Relaxed structures: Ca3SiO

In Ca3SiO, a fraction x of the Si atoms was replaced by Sn. Every composition used one cell of 10 atoms with 2 of these sites, and the atoms and the lattice relaxed.

Ca3SiO (Imma), relaxed in HSE06 (VASP):
{"group": "Imma", "cell": {"a": 6.654, "b": 9.413, "c": 6.678}, "sites": [["Ca", "4e", 0, 0.25, 0.0373], ["Ca", "8g", 0.25, 0.019, 0.75], ["O", "4a", 0, 0, 0], ["Si", "4e", 0, 0.25, 0.5008]]}

Ca3SiO (Imma), relaxed in MS1 (VASP):
{"group": "Imma", "cell": {"a": 6.696, "b": 9.475, "c": 6.729}, "sites": [["Ca", "4e", 0, 0.25, 0.0458], ["Ca", "8g", 0.25, 0.0236, 0.75], ["O", "4a", 0, 0, 0], ["Si", "4e", 0, 0.25, 0.5015]]}

Ca3SiO (Imma), relaxed in AM05 (SIESTA):
{"group": "Imma", "cell": {"a": 6.607, "b": 9.343, "c": 6.623}, "sites": [["Ca", "4e", 0, 0.25, 0.0293], ["Ca", "8g", 0.25, 0.0148, 0.75], ["O", "4a", 0, 0, 0], ["Si", "4e", 0, 0.25, 0.5003]]}

Ca6SnSiO2 (Fm-3m), relaxed in MS1 (VASP):
{"group": "Fm-3m", "cell": {"a": 9.605}, "sites": [["Ca", "24d", 0, 0.25, 0.25], ["O", "8c", 0.25, 0.25, 0.25], ["Si", "4b", 0, 0, 0.5], ["Sn", "4a", 0, 0, 0]]}

Ca6SnSiO2 (Fm-3m), relaxed in AM05 (SIESTA):
{"group": "Fm-3m", "cell": {"a": 9.472}, "sites": [["Ca", "24d", 0, 0.25, 0.25], ["O", "8c", 0.25, 0.25, 0.25], ["Si", "4a", 0, 0, 0], ["Sn", "4b", 0, 0, 0.5]]}

Ca3SnO (Pm-3m), relaxed in HSE06 (VASP):
{"group": "Pm-3m", "cell": {"a": 4.833}, "sites": [["Ca", "3d", 0, 0, 0.5], ["O", "1a", 0, 0, 0], ["Sn", "1b", 0.5, 0.5, 0.5]]}

Ca3SnO (Pm-3m), relaxed in MS1 (VASP):
{"group": "Pm-3m", "cell": {"a": 4.861}, "sites": [["Ca", "3d", 0, 0, 0.5], ["O", "1a", 0, 0, 0], ["Sn", "1b", 0.5, 0.5, 0.5]]}
